Tetragonal La2RuAl8 from first principles

This crystal was derived from La2FeAl8 (P4/mmm; itself made from Lu2FeGa8 by substitution) by replacing Fe by Ru.

We optimised the atoms and lattice with plane-wave PBE in VASP, keeping the symmetry. We then ran r2SCAN+rVV10 (VASP) on the result. For comparison we relaxed it with the machine-learned potential MACE-MPA-0.

Computing times, on virtual CPUs of a shared server
Method | k-points | One run
PBE (VASP) | 8×8×3 | 2.4 min on 2 CPUs
r2SCAN+rVV10 (VASP) | 8×8×3 | 7.3 min on 4 CPUs
MACE-MPA-0 | n/a | under 1 s on 1 CPU
One run is the wall time to compute the 11-atom cell from scratch, at fixed geometry with those k-points, plus any analysis of its bands, orbitals and charges, which differs between methods.

The density of states is a broadened average over interpolated bands, and can be 20% or more from the value at the Fermi level itself.

The crystal is tetragonal (P4/mmm). Its primitive cell in JSON:
{"lattice_angstrom": [[4.3974, 0.0, 0.0], [0.0, 4.3974, 0.0], [0.0, 0.0, 11.6553]], "species": ["Al", "Al", "Al", "Al", "Al", "Al", "Al", "Al", "Ru", "La", "La"], "fractional": [[0.5, 0.0, 0.8861], [0.0, 0.5, 0.8861], [0.5, 0.0, 0.1139], [0.0, 0.5, 0.1139], [0.5, 0.0, 0.5], [0.0, 0.5, 0.5], [0.5, 0.5, 0.6972], [0.5, 0.5, 0.3028], [0.0, 0.0, 0.0], [0.0, 0.0, 0.6939], [0.0, 0.0, 0.3061]]}

At 0 K, MACE-MPA-0 finds no imaginary vibration in a supercell of 44 atoms.

Property | PBE | MACE-MPA-0 | r2SCAN+rVV10
Formation energy (eV/atom) | −0.404 | −0.400 | n/a
Volume per atom (Å³) | 20.49 | 20.36 | n/a
Bulk modulus (GPa) | n/a | 80 | n/a
Density of states within 0.4 eV of E_F (states/eV per atom) | 0.38 | n/a | 0.33

It has no band gap in PBE.